Relaxed structures: InAl2AsSb2

Films of InAl2AsSb2 with (100) faces were cut to different thicknesses. Each has the bulk's composition, and bare surfaces. Indices refer to the conventional cell of the ordered crystal (I-4m2). The in-plane lattice was held at the bulk's, and all atoms relaxed.

The (100) surface of InAl2AsSb2 (I-4m2), 4.3 Å film, relaxed in LDA (VASP):
12
Lattice="4.3041 0 0 0 18.157 0 0 0 15.1499" pbc="T T F"
Sb 0 7.63 5.978
Sb 0 1.866 6.212
As 0 13.941 6.476
In 2.152 8.812 7.207
Al 2.152 2.917 7.313
Al 2.152 14.765 7.433
Al 0 5.686 7.717
Al 0 11.996 7.837
In 0 17.891 7.943
As 2.152 4.863 8.673
Sb 2.152 10.944 8.937
Sb 2.152 16.709 9.172

The (100) surface of InAl2AsSb2 (I-4m2), 6.4 Å film, relaxed in LDA (VASP):
18
Lattice="4.3041 0 0 0 18.157 0 0 0 17.2998" pbc="T T F"
Sb 0 1.732 6.119
Sb 0 7.222 6.194
As 0 13.613 6.424
In 2.152 8.764 6.904
Al 2.152 2.994 6.963
Al 2.152 14.754 6.973
In 0 0.451 8.65
As 2.152 4.761 8.65
Al 0 6.121 8.65
Sb 2.152 10.951 8.65
Al 0 12.544 8.65
Sb 2.152 16.811 8.65
Al 2.152 2.994 10.337
Al 2.152 14.754 10.326
In 2.152 8.764 10.395
As 0 13.613 10.876
Sb 0 7.222 11.106
Sb 0 1.732 11.181

The (100) surface of InAl2AsSb2 (I-4m2), 8.6 Å film, relaxed in LDA (VASP):
24
Lattice="4.3041 0 0 0 18.157 0 0 0 19.4497" pbc="T T F"
Sb 0 1.99 6.161
Sb 0 6.987 6.308
As 0 13.614 6.252
Al 2.152 14.691 6.905
In 2.152 8.513 7.067
Al 2.152 3.074 7.241
In 0 0.336 8.428
Al 0 12.376 8.357
Sb 2.152 16.74 8.548
Sb 2.152 10.831 8.561
Al 0 6.011 8.783
As 2.152 4.699 9.043
As 0 13.777 10.406
Al 2.152 15.09 10.667
Sb 0 1.753 10.889
Sb 0 7.662 10.902
In 2.152 9.414 11.021
Al 2.152 3.298 11.093
Al 0 12.152 12.208
In 0 17.592 12.382
Al 0 5.613 12.544
Sb 2.152 16.066 13.141
As 2.152 4.535 13.198
Sb 2.152 11.068 13.288
